Computed properties of HfTaMoC3 (C2/m)

This crystal was modelled from HfTaMoC3 (Imm2; itself made from TaC by substitution) by rearranging the Hf and Ta atoms into a pattern of space group C2/m.

Method
Structure relaxed by PBE in the program VASP. Relaxed separately: the machine-learned potential PET-MAD-S 1.6.

Computing times, on virtual CPUs of a shared server
Method | k-points | One run
PBE (VASP) | 6×6×6 | 3.5 min on 2 CPUs
r2SCAN (VASP) | 6×6×6 | 3.3 min on 6 CPUs
PET-MAD-S 1.6 | n/a | under 1 s on 1 CPU
One run is the wall time to compute the 12-atom cell from scratch, at fixed geometry with those k-points, plus any analysis of its bands, orbitals and charges, which differs between methods.

A machine-learned potential finds that this structure, once disturbed, distorts and gains at least 8 meV per atom. The density of states is a broadened average over interpolated bands, and can be 20% or more from the value at the Fermi level itself. The formation energy's elemental references include diamond-cubic C. The k-mesh alone can make changes of about 3% in the density of states, so its trend here is hardly resolved.

Structure
The crystal is monoclinic (C2/m). Its primitive cell in extended XYZ format, in Å:
12
Lattice="3.1722 4.4951 0 3.1794 -4.5001 0 -1.5861 -2.2475 -4.7586" pbc="T T T"
C 1.575 -4.474 -4.752
C 1.604 -0.026 -4.752
C 3.162 -2.227 -3.161
C 0.018 -2.274 -3.161
C 4.715 0.002 -1.577
C 1.637 -0.007 -1.577
Mo 1.59 -2.25 -1.577
Mo 1.586 2.248 -1.577
Hf 0 0 -0.001
Hf 0 0 -3.154
Ta 1.59 -2.25 -4.749
Ta 3.176 -0.003 -3.165

Stability
At 0 K, PET-MAD-S 1.6 finds it unstable, with imaginary vibration at the zone centre (down to 159i cm⁻¹).

Properties
Formation energy (eV/atom): PBE gives −0.543, PET-MAD-S 1.6 gives −0.620
Volume per atom (Å³): PBE gives 11.33, PET-MAD-S 1.6 gives 11.19
Bulk modulus (GPa): PET-MAD-S 1.6 gives 277
Density of states within 0.4 eV of E_F (states/eV per atom): PBE gives 0.39

It has no band gap in PBE.